Relaxed structures: MoSi5C6

In MoSi5C6, every Mo atom was replaced by Ti, Nb or W. Each began in the structure of MoSi5C6, and the atoms and the lattice relaxed within its symmetry.

MoSi5C6 (P3m1), relaxed in AM05 (VASP):
{"group": "P3m1", "cell": {"a": 3.083, "c": 15.589}, "sites": [["C", "1a", 0, 0, 0.3829], ["C", "1a", 0, 0, 0.8669], ["C", "1b", "1/3", "2/3", 0.0286], ["C", "1b", "1/3", "2/3", 0.7059], ["C", "1c", "2/3", "1/3", 0.2219], ["C", "1c", "2/3", "1/3", 0.5447], ["Mo", "1b", "1/3", "2/3", 0.1627], ["Si", "1a", 0, 0, 0.5049], ["Si", "1a", 0, 0, 0.9896], ["Si", "1b", "1/3", "2/3", 0.8278], ["Si", "1c", "2/3", "1/3", 0.3436], ["Si", "1c", "2/3", "1/3", 0.6665]]}

MoSi5C6 (P3m1), relaxed in MS-PBEl (VASP):
{"group": "P3m1", "cell": {"a": 3.099, "c": 15.676}, "sites": [["C", "1a", 0, 0, 0.3831], ["C", "1a", 0, 0, 0.8666], ["C", "1b", "1/3", "2/3", 0.0276], ["C", "1b", "1/3", "2/3", 0.7058], ["C", "1c", "2/3", "1/3", 0.2227], ["C", "1c", "2/3", "1/3", 0.5447], ["Mo", "1b", "1/3", "2/3", 0.1629], ["Si", "1a", 0, 0, 0.5052], ["Si", "1a", 0, 0, 0.9893], ["Si", "1b", "1/3", "2/3", 0.8277], ["Si", "1c", "2/3", "1/3", 0.344], ["Si", "1c", "2/3", "1/3", 0.6666]]}

TiSi5C6 (P3m1), relaxed in AM05 (VASP):
{"group": "P3m1", "cell": {"a": 3.105, "c": 15.43}, "sites": [["C", "1a", 0, 0, 0.3805], ["C", "1a", 0, 0, 0.8687], ["C", "1b", "1/3", "2/3", 0.031], ["C", "1b", "1/3", "2/3", 0.7065], ["C", "1c", "2/3", "1/3", 0.2186], ["C", "1c", "2/3", "1/3", 0.5438], ["Si", "1a", 0, 0, 0.5035], ["Si", "1a", 0, 0, 0.9925], ["Si", "1b", "1/3", "2/3", 0.8293], ["Si", "1c", "2/3", "1/3", 0.3402], ["Si", "1c", "2/3", "1/3", 0.6665], ["Ti", "1b", "1/3", "2/3", 0.165]]}

TiSi5C6 (P3m1), relaxed in r2SCAN+SOC (our DFT code):
{"group": "P3m1", "cell": {"a": 3.109, "c": 15.444}, "sites": [["C", "1a", 0, 0, 0.3806], ["C", "1a", 0, 0, 0.8685], ["C", "1b", "1/3", "2/3", 0.0308], ["C", "1b", "1/3", "2/3", 0.7064], ["C", "1c", "2/3", "1/3", 0.2189], ["C", "1c", "2/3", "1/3", 0.5438], ["Si", "1a", 0, 0, 0.5036], ["Si", "1a", 0, 0, 0.9923], ["Si", "1b", "1/3", "2/3", 0.8291], ["Si", "1c", "2/3", "1/3", 0.3403], ["Si", "1c", "2/3", "1/3", 0.6665], ["Ti", "1b", "1/3", "2/3", 0.1654]]}

TiSi5C6 (P3m1), relaxed in MS-PBEl (VASP):
{"group": "P3m1", "cell": {"a": 3.122, "c": 15.51}, "sites": [["C", "1a", 0, 0, 0.3807], ["C", "1a", 0, 0, 0.8684], ["C", "1b", "1/3", "2/3", 0.0306], ["C", "1b", "1/3", "2/3", 0.7064], ["C", "1c", "2/3", "1/3", 0.2192], ["C", "1c", "2/3", "1/3", 0.5438], ["Si", "1a", 0, 0, 0.5036], ["Si", "1a", 0, 0, 0.9921], ["Si", "1b", "1/3", "2/3", 0.8291], ["Si", "1c", "2/3", "1/3", 0.3405], ["Si", "1c", "2/3", "1/3", 0.6665], ["Ti", "1b", "1/3", "2/3", 0.1654]]}

TiSi5C6 (P3m1), relaxed in HSE06 (our DFT code):
{"group": "P3m1", "cell": {"a": 3.104, "c": 15.402}, "sites": [["C", "1a", 0, 0, 0.3804], ["C", "1a", 0, 0, 0.8687], ["C", "1b", "1/3", "2/3", 0.0312], ["C", "1b", "1/3", "2/3", 0.7064], ["C", "1c", "2/3", "1/3", 0.2183], ["C", "1c", "2/3", "1/3", 0.5437], ["Si", "1a", 0, 0, 0.5035], ["Si", "1a", 0, 0, 0.9923], ["Si", "1b", "1/3", "2/3", 0.8293], ["Si", "1c", "2/3", "1/3", 0.3403], ["Si", "1c", "2/3", "1/3", 0.6665], ["Ti", "1b", "1/3", "2/3", 0.1655]]}

TiSi5C6 (P3m1), relaxed in HISS (our DFT code):
{"group": "P3m1", "cell": {"a": 3.091, "c": 15.329}, "sites": [["C", "1a", 0, 0, 0.3804], ["C", "1a", 0, 0, 0.8686], ["C", "1b", "1/3", "2/3", 0.0312], ["C", "1b", "1/3", "2/3", 0.7064], ["C", "1c", "2/3", "1/3", 0.2183], ["C", "1c", "2/3", "1/3", 0.5437], ["Si", "1a", 0, 0, 0.5035], ["Si", "1a", 0, 0, 0.9922], ["Si", "1b", "1/3", "2/3", 0.8293], ["Si", "1c", "2/3", "1/3", 0.3404], ["Si", "1c", "2/3", "1/3", 0.6665], ["Ti", "1b", "1/3", "2/3", 0.1657]]}

TiSi5C6 (P3m1), relaxed in LDA (SIESTA):
{"group": "P3m1", "cell": {"a": 3.096, "c": 15.379}, "sites": [["C", "1a", 0, 0, 0.3804], ["C", "1a", 0, 0, 0.8689], ["C", "1b", "1/3", "2/3", 0.0315], ["C", "1b", "1/3", "2/3", 0.7065], ["C", "1c", "2/3", "1/3", 0.218], ["C", "1c", "2/3", "1/3", 0.5438], ["Si", "1a", 0, 0, 0.5034], ["Si", "1a", 0, 0, 0.9928], ["Si", "1b", "1/3", "2/3", 0.8294], ["Si", "1c", "2/3", "1/3", 0.34], ["Si", "1c", "2/3", "1/3", 0.6666], ["Ti", "1b", "1/3", "2/3", 0.165]]}

NbSi5C6 (P3m1), relaxed in AM05 (VASP):
{"group": "P3m1", "cell": {"a": 3.113, "c": 15.655}, "sites": [["C", "1a", 0, 0, 0.3844], ["C", "1a", 0, 0, 0.8652], ["C", "1b", "1/3", "2/3", 0.025], ["C", "1b", "1/3", "2/3", 0.7054], ["C", "1c", "2/3", "1/3", 0.2252], ["C", "1c", "2/3", "1/3", 0.5452], ["Nb", "1b", "1/3", "2/3", 0.1632], ["Si", "1a", 0, 0, 0.506], ["Si", "1a", 0, 0, 0.9876], ["Si", "1b", "1/3", "2/3", 0.8269], ["Si", "1c", "2/3", "1/3", 0.3456], ["Si", "1c", "2/3", "1/3", 0.6666]]}

NbSi5C6 (P3m1), relaxed in r2SCAN+SOC (our DFT code):
{"group": "P3m1", "cell": {"a": 3.117, "c": 15.663}, "sites": [["C", "1a", 0, 0, 0.3843], ["C", "1a", 0, 0, 0.8652], ["C", "1b", "1/3", "2/3", 0.0252], ["C", "1b", "1/3", "2/3", 0.7053], ["C", "1c", "2/3", "1/3", 0.2252], ["C", "1c", "2/3", "1/3", 0.5451], ["Nb", "1b", "1/3", "2/3", 0.1639], ["Si", "1a", 0, 0, 0.5059], ["Si", "1a", 0, 0, 0.9876], ["Si", "1b", "1/3", "2/3", 0.8268], ["Si", "1c", "2/3", "1/3", 0.3454], ["Si", "1c", "2/3", "1/3", 0.6665]]}

NbSi5C6 (P3m1), relaxed in MS-PBEl (VASP):
{"group": "P3m1", "cell": {"a": 3.127, "c": 15.71}, "sites": [["C", "1a", 0, 0, 0.3841], ["C", "1a", 0, 0, 0.8654], ["C", "1b", "1/3", "2/3", 0.0254], ["C", "1b", "1/3", "2/3", 0.7054], ["C", "1c", "2/3", "1/3", 0.2248], ["C", "1c", "2/3", "1/3", 0.5451], ["Nb", "1b", "1/3", "2/3", 0.1638], ["Si", "1a", 0, 0, 0.5058], ["Si", "1a", 0, 0, 0.9879], ["Si", "1b", "1/3", "2/3", 0.827], ["Si", "1c", "2/3", "1/3", 0.3451], ["Si", "1c", "2/3", "1/3", 0.6666]]}

NbSi5C6 (P3m1), relaxed in HSE06 (our DFT code):
{"group": "P3m1", "cell": {"a": 3.112, "c": 15.612}, "sites": [["C", "1a", 0, 0, 0.384], ["C", "1a", 0, 0, 0.8654], ["C", "1b", "1/3", "2/3", 0.0256], ["C", "1b", "1/3", "2/3", 0.7054], ["C", "1c", "2/3", "1/3", 0.2244], ["C", "1c", "2/3", "1/3", 0.545], ["Nb", "1b", "1/3", "2/3", 0.164], ["Si", "1a", 0, 0, 0.5058], ["Si", "1a", 0, 0, 0.9879], ["Si", "1b", "1/3", "2/3", 0.827], ["Si", "1c", "2/3", "1/3", 0.3453], ["Si", "1c", "2/3", "1/3", 0.6665]]}

WSi5C6 (P3m1), relaxed in AM05 (VASP):
{"group": "P3m1", "cell": {"a": 3.083, "c": 15.622}, "sites": [["C", "1a", 0, 0, 0.3834], ["C", "1a", 0, 0, 0.8664], ["C", "1b", "1/3", "2/3", 0.0279], ["C", "1b", "1/3", "2/3", 0.7058], ["C", "1c", "2/3", "1/3", 0.223], ["C", "1c", "2/3", "1/3", 0.5448], ["Si", "1a", 0, 0, 0.5053], ["Si", "1a", 0, 0, 0.9888], ["Si", "1b", "1/3", "2/3", 0.8275], ["Si", "1c", "2/3", "1/3", 0.3445], ["Si", "1c", "2/3", "1/3", 0.6666], ["W", "1b", "1/3", "2/3", 0.1622]]}

WSi5C6 (P3m1), relaxed in r2SCAN+SOC (our DFT code):
{"group": "P3m1", "cell": {"a": 3.087, "c": 15.643}, "sites": [["C", "1a", 0, 0, 0.3836], ["C", "1a", 0, 0, 0.8662], ["C", "1b", "1/3", "2/3", 0.0274], ["C", "1b", "1/3", "2/3", 0.7056], ["C", "1c", "2/3", "1/3", 0.2234], ["C", "1c", "2/3", "1/3", 0.5449], ["Si", "1a", 0, 0, 0.5054], ["Si", "1a", 0, 0, 0.9885], ["Si", "1b", "1/3", "2/3", 0.8273], ["Si", "1c", "2/3", "1/3", 0.3447], ["Si", "1c", "2/3", "1/3", 0.6665], ["W", "1b", "1/3", "2/3", 0.1627]]}

WSi5C6 (P3m1), relaxed in MS-PBEl (VASP):
{"group": "P3m1", "cell": {"a": 3.096, "c": 15.702}, "sites": [["C", "1a", 0, 0, 0.3835], ["C", "1a", 0, 0, 0.8662], ["C", "1b", "1/3", "2/3", 0.0273], ["C", "1b", "1/3", "2/3", 0.7057], ["C", "1c", "2/3", "1/3", 0.2235], ["C", "1c", "2/3", "1/3", 0.5449], ["Si", "1a", 0, 0, 0.5054], ["Si", "1a", 0, 0, 0.9887], ["Si", "1b", "1/3", "2/3", 0.8274], ["Si", "1c", "2/3", "1/3", 0.3446], ["Si", "1c", "2/3", "1/3", 0.6666], ["W", "1b", "1/3", "2/3", 0.1624]]}

WSi5C6 (P3m1), relaxed in HSE06 (our DFT code):
{"group": "P3m1", "cell": {"a": 3.082, "c": 15.598}, "sites": [["C", "1a", 0, 0, 0.3834], ["C", "1a", 0, 0, 0.8663], ["C", "1b", "1/3", "2/3", 0.0277], ["C", "1b", "1/3", "2/3", 0.7056], ["C", "1c", "2/3", "1/3", 0.2227], ["C", "1c", "2/3", "1/3", 0.5448], ["Si", "1a", 0, 0, 0.5054], ["Si", "1a", 0, 0, 0.9887], ["Si", "1b", "1/3", "2/3", 0.8275], ["Si", "1c", "2/3", "1/3", 0.3447], ["Si", "1c", "2/3", "1/3", 0.6666], ["W", "1b", "1/3", "2/3", 0.1628]]}

WSi5C6 (P3m1), relaxed in HISS (our DFT code):
{"group": "P3m1", "cell": {"a": 3.069, "c": 15.527}, "sites": [["C", "1a", 0, 0, 0.3834], ["C", "1a", 0, 0, 0.8662], ["C", "1b", "1/3", "2/3", 0.0274], ["C", "1b", "1/3", "2/3", 0.7056], ["C", "1c", "2/3", "1/3", 0.2229], ["C", "1c", "2/3", "1/3", 0.5448], ["Si", "1a", 0, 0, 0.5055], ["Si", "1a", 0, 0, 0.9886], ["Si", "1b", "1/3", "2/3", 0.8275], ["Si", "1c", "2/3", "1/3", 0.3449], ["Si", "1c", "2/3", "1/3", 0.6666], ["W", "1b", "1/3", "2/3", 0.1629]]}
